Relaxed structures: WMoSe4

Biaxial strain was applied to WMoSe4 in the (0001) plane. Positive strain is tensile. The atoms and the rest of the lattice relaxed, so that the only stress is the imposed one.

WMoSe4 (P-6m2), -1% biaxial strain in the (0001) plane, relaxed in PBE+D3(BJ) (VASP):
{"group": "P-6m2", "cell": {"a": 3.247, "c": 12.811}, "sites": [["Mo", "1a", 0, 0, 0], ["Se", "2g", 0, 0, 0.3673], ["Se", "2h", "1/3", "2/3", 0.1317], ["W", "1d", "1/3", "2/3", 0.5]]}

WMoSe4 (P-6m2), +1% biaxial strain in the (0001) plane, relaxed in PBE+D3(BJ) (VASP):
{"group": "P-6m2", "cell": {"a": 3.312, "c": 12.708}, "sites": [["Mo", "1a", 0, 0, 0], ["Se", "2g", 0, 0, 0.3682], ["Se", "2h", "1/3", "2/3", 0.1309], ["W", "1d", "1/3", "2/3", 0.5]]}

WMoSe4 (P-6m2), +2% biaxial strain in the (0001) plane, relaxed in PBE+D3(BJ) (VASP):
{"group": "P-6m2", "cell": {"a": 3.345, "c": 12.66}, "sites": [["Mo", "1a", 0, 0, 0], ["Se", "2g", 0, 0, 0.3687], ["Se", "2h", "1/3", "2/3", 0.1305], ["W", "1d", "1/3", "2/3", 0.5]]}

WMoSe4 (P-6m2), +2% biaxial strain in the (0001) plane, other dimensions held, relaxed in PBE+D3(BJ) (VASP):
{"group": "P-6m2", "cell": {"a": 3.345, "c": 12.757}, "sites": [["Mo", "1a", 0, 0, 0], ["Se", "2g", 0, 0, 0.3696], ["Se", "2h", "1/3", "2/3", 0.1296], ["W", "1d", "1/3", "2/3", 0.5]]}
